Relaxed structures: HfZrC2

In HfZrC2, every C atom was replaced by B or Ge. Each began in the structure of HfZrC2, and the atoms and the lattice relaxed within its symmetry.

HfZrB2 (P4/mmm), relaxed in PBEsol (VASP):
{"group": "P4/mmm", "cell": {"a": 3.414, "c": 4.824}, "sites": [["B", "1b", 0, 0, 0.5], ["B", "1c", 0.5, 0.5, 0], ["Hf", "1d", 0.5, 0.5, 0.5], ["Zr", "1a", 0, 0, 0]]}

HfZrB2 (P4/mmm), relaxed in LDA (GPAW):
{"group": "P4/mmm", "cell": {"a": 3.388, "c": 4.787}, "sites": [["B", "1b", 0, 0, 0.5], ["B", "1c", 0.5, 0.5, 0], ["Hf", "1d", 0.5, 0.5, 0.5], ["Zr", "1a", 0, 0, 0]]}

HfZrGe2 (P4/mmm), relaxed in PBEsol (VASP):
{"group": "P4/mmm", "cell": {"a": 3.811, "c": 5.388}, "sites": [["Ge", "1b", 0, 0, 0.5], ["Ge", "1c", 0.5, 0.5, 0], ["Hf", "1d", 0.5, 0.5, 0.5], ["Zr", "1a", 0, 0, 0]]}

HfZrB2 (P4/mmm), held on the lattice of HfZrC2, relaxed in PBEsol (VASP):
{"group": "P4/mmm", "cell": {"a": 3.28, "c": 4.637}, "sites": [["B", "1b", 0, 0, 0.5], ["B", "1c", 0.5, 0.5, 0], ["Hf", "1d", 0.5, 0.5, 0.5], ["Zr", "1a", 0, 0, 0]]}

HfZrB2 (P4/mmm), held on the lattice of HfZrC2, relaxed in LDA (GPAW):
{"group": "P4/mmm", "cell": {"a": 3.257, "c": 4.605}, "sites": [["B", "1b", 0, 0, 0.5], ["B", "1c", 0.5, 0.5, 0], ["Hf", "1d", 0.5, 0.5, 0.5], ["Zr", "1a", 0, 0, 0]]}
